Hexagonal BaMn2Al9 from first principles

The starting structure is a calculated one from the Alexandria database (agm002134349).

PBEsol: plane-wave DFT (our DFT code), gave the structure
SevenNet-0: machine-learned potential, relaxed for itself
MS1: meta-GGA DFT (VASP), at the PBEsol geometry
r2SCAN: meta-GGA DFT (our DFT code), relaxed for itself

Computing times, on virtual CPUs of a shared AMD EPYC server
Method | k-points | One run
PBEsol (our DFT code) | 4×4×8 | 61 s on 1 CPU
MS1 (VASP) | 4×4×8 | not given
r2SCAN (our DFT code) | 4×4×8 | 53 s on 1 CPU
HSE06 (our DFT code) | 4×4×8 | 56 s on 6 CPUs
SevenNet-0 | n/a | under 1 s on 1 CPU
PBEsol+DMFT (w2dynamics) | 8×6×6 | not given
One run is the wall time to compute the 12-atom cell from scratch, at fixed geometry with those k-points, plus any analysis of its bands, orbitals and charges, which differs between methods. DMFT's k-points and times are for primitive cells, which can have fewer atoms, and one run covers its bands and all the iterations of its loop.

The formation energy's elemental references include antiferromagnetic fcc Mn. MS1 is a meta-GGA “made simple”, with one fitted parameter. The density of states is a broadened average over interpolated bands, and can be 20% or more from the value at the Fermi level itself. Bulk BaMn2Al9 was computed with parallel spins. At its relaxed geometry under PBEsol, the lower of two antiparallel starts ends about 30 meV per magnetic atom higher, and no other order was tried.

Property | Method and value
Formation energy (eV/atom) | PBEsol gives −0.232, SevenNet-0 gives −0.299
Bulk modulus (GPa) | PBEsol gives 75, SevenNet-0 gives 77
Density of states within 0.4 eV of E_F (states/eV per atom) | PBEsol gives 0.49, MS1 gives 0.35, r2SCAN gives 0.32
Shear modulus (GPa) | PBEsol gives 50, SevenNet-0 gives 24

At 0 K, PBEsol finds no imaginary vibration at the zone centre.

Hexagonal, P6/mmm (No. 191), with a = 8.083 Å, c = 3.871 Å
Al 3f (0, 1/2, 0), 6m (0.2143, 0.4286, 1/2)
Mn 2c (1/3, 2/3, 0)
Ba 1a (0, 0, 0)